Relaxed structures: Ca2MgO3

In Ca2MgO3, every Mg atom was replaced by Zn, Cd or Hg. Each began in the structure of Ca2MgO3, and the atoms and the lattice relaxed within its symmetry.

Ca2MgO3 (P-3m1), relaxed in PBEsol (VASP):
{"group": "P-3m1", "cell": {"a": 3.251, "c": 7.971}, "sites": [["Ca", "2d", "1/3", "2/3", 0.3232], ["Mg", "1a", 0, 0, 0], ["O", "1b", 0, 0, 0.5], ["O", "2d", "1/3", "2/3", 0.8532]]}

Ca2MgO3 (P-3m1), relaxed in mBEEF (VASP):
{"group": "P-3m1", "cell": {"a": 3.284, "c": 8.06}, "sites": [["Ca", "2d", "1/3", "2/3", 0.3222], ["Mg", "1a", 0, 0, 0], ["O", "1b", 0, 0, 0.5], ["O", "2d", "1/3", "2/3", 0.8554]]}

Ca2MgO3 (P-3m1), relaxed in PBEsol+D3(BJ) (SIESTA):
{"group": "P-3m1", "cell": {"a": 3.229, "c": 7.916}, "sites": [["Ca", "2d", "1/3", "2/3", 0.3236], ["Mg", "1a", 0, 0, 0], ["O", "1b", 0, 0, 0.5], ["O", "2d", "1/3", "2/3", 0.8523]]}

Ca2ZnO3 (P-3m1), relaxed in mBEEF (VASP):
{"group": "P-3m1", "cell": {"a": 3.324, "c": 7.96}, "sites": [["Ca", "2d", "1/3", "2/3", 0.3208], ["O", "1b", 0, 0, 0.5], ["O", "2d", "1/3", "2/3", 0.8537], ["Zn", "1a", 0, 0, 0]]}

Ca2CdO3 (P-3m1), relaxed in mBEEF (VASP):
{"group": "P-3m1", "cell": {"a": 3.424, "c": 8.247}, "sites": [["Ca", "2d", "1/3", "2/3", 0.3295], ["Cd", "1a", 0, 0, 0], ["O", "1b", 0, 0, 0.5], ["O", "2d", "1/3", "2/3", 0.834]]}

Ca2CdO3 (P-3m1), relaxed in PBEsol+D3(BJ) (SIESTA):
{"group": "P-3m1", "cell": {"a": 3.351, "c": 8.035}, "sites": [["Ca", "2d", "1/3", "2/3", 0.3299], ["Cd", "1a", 0, 0, 0], ["O", "1b", 0, 0, 0.5], ["O", "2d", "1/3", "2/3", 0.8323]]}

Ca2HgO3 (P-3m1), unstable to distortion according to a learned potential, relaxed in mBEEF (VASP):
{"group": "P-3m1", "cell": {"a": 3.478, "c": 8.259}, "sites": [["Ca", "2d", "1/3", "2/3", 0.3309], ["Hg", "1a", 0, 0, 0], ["O", "1b", 0, 0, 0.5], ["O", "2d", "1/3", "2/3", 0.8256]]}

Ca2HgO3 (P-3m1), unstable to distortion according to a learned potential, relaxed in PBEsol+D3(BJ) (SIESTA):
{"group": "P-3m1", "cell": {"a": 3.398, "c": 8.03}, "sites": [["Ca", "2d", "1/3", "2/3", 0.3315], ["Hg", "1a", 0, 0, 0], ["O", "1b", 0, 0, 0.5], ["O", "2d", "1/3", "2/3", 0.8242]]}

Ca2CdO3 (P-3m1), held on the lattice of Ca2MgO3, relaxed in PBEsol (VASP):
{"group": "P-3m1", "cell": {"a": 3.251, "c": 7.971}, "sites": [["Ca", "2d", "1/3", "2/3", 0.3304], ["Cd", "1a", 0, 0, 0], ["O", "1b", 0, 0, 0.5], ["O", "2d", "1/3", "2/3", 0.8316]]}

Ca2CdO3 (P-3m1), held on the lattice of Ca2MgO3, relaxed in mBEEF (VASP):
{"group": "P-3m1", "cell": {"a": 3.284, "c": 8.06}, "sites": [["Ca", "2d", "1/3", "2/3", 0.3302], ["Cd", "1a", 0, 0, 0], ["O", "1b", 0, 0, 0.5], ["O", "2d", "1/3", "2/3", 0.8333]]}

Ca2CdO3 (P-3m1), held on the lattice of Ca2MgO3, relaxed in HSE06 (VASP):
{"group": "P-3m1", "cell": {"a": 3.265, "c": 8.015}, "sites": [["Ca", "2d", "1/3", "2/3", 0.3305], ["Cd", "1a", 0, 0, 0], ["O", "1b", 0, 0, 0.5], ["O", "2d", "1/3", "2/3", 0.8327]]}

Ca2CdO3 (P-3m1), held on the lattice of Ca2MgO3, relaxed in PBEsol+D3(BJ) (SIESTA):
{"group": "P-3m1", "cell": {"a": 3.229, "c": 7.916}, "sites": [["Ca", "2d", "1/3", "2/3", 0.3306], ["Cd", "1a", 0, 0, 0], ["O", "1b", 0, 0, 0.5], ["O", "2d", "1/3", "2/3", 0.8313]]}
